Cu3ScAl2Se6 (C2)

Cu3ScAl2Se6 was derived from CuAlSe2 (P-4m2) by replacing 33.3% of the Al by In in an ordered pattern, then replacing In by Sc.

We optimised the atoms and lattice with plane-wave HSE06+D3 in VASP, keeping the symmetry. For comparison we relaxed it with r2SCAN+D3(BJ) (our DFT code).

Computing times, on virtual CPUs of a shared AMD EPYC server
Method | k-points | One run
HSE06+D3 (VASP) | 3×3×2 | not given
r2SCAN+D3(BJ) (our DFT code) | 5×5×3 | 1.9 min on 1 CPU
r2SCAN+D3(BJ)-ATM (our DFT code) | 5×5×3 | 70 s on 1 CPU
r2SCAN0 (our DFT code) | 3×3×2 | 1.8 min on 2 CPUs
One run is the wall time to compute the 12-atom cell from scratch, at fixed geometry with those k-points, plus any analysis of its bands, orbitals and charges, which differs between methods. Semilocal runs correct the energies, forces and stresses of HSE06+D3 (VASP) for a coarse k-mesh, and a single run's time leaves them out.

A machine-learned potential finds that this structure, once disturbed, distorts and gains at least 12 meV per atom. HSE06+D3 (VASP): In tests on layered crystals, this functional mostly had a layer's own lattice within 1%, but put the layers 2 to 3% too far apart. The HSE06+D3 k-mesh is coarse, which can put its gap about 0.05 eV off.

The crystal is monoclinic (C2). Its primitive cell in extended XYZ format, in Å:
12
Lattice="4.0402 -4.0402 0 -4.0287 0.0115 -5.4773 4.0419 4.0419 -5.496" pbc="T T T"
Sc 2.031 -2.015 -5.484
Al 2.085 2.087 -5.495
Al 6 1.962 -5.491
Cu 4.026 4.028 -5.503
Cu 0.011 0.005 -5.484
Cu 4.059 0.021 -5.483
Se -0.127 -2.021 -4.051
Se 4.197 -2.001 -4.053
Se 0.01 2.042 -9.502
Se 6.056 0.008 -6.961
Se 2.006 -0.151 -1.437
Se 2.038 0.144 -6.916

Band gap (eV): HSE06+D3 gives 2.48, r2SCAN+D3(BJ) gives 1.71
Formation energy (eV/atom): r2SCAN+D3(BJ) gives −0.805
Volume per atom (Å³): HSE06+D3 gives 22.34, r2SCAN+D3(BJ) gives 21.88
Harmonic-mean electron mass (m_e): r2SCAN+D3(BJ) gives 1.260

In HSE06+D3 the gap is direct; the valence edge is mainly Se p and Cu d. rVV10 in our DFT code disagrees on the harmonic-mean electron mass, giving 0.446 m_e. LDA in the program GPAW disagrees on the harmonic-mean electron mass, giving 0.581 m_e.

At 0 K, rVV10 in our DFT code finds no imaginary vibration at the zone centre, though the machine-learned potential PET-OMat-S+D3(BJ) finds almost no stiffness against one strain.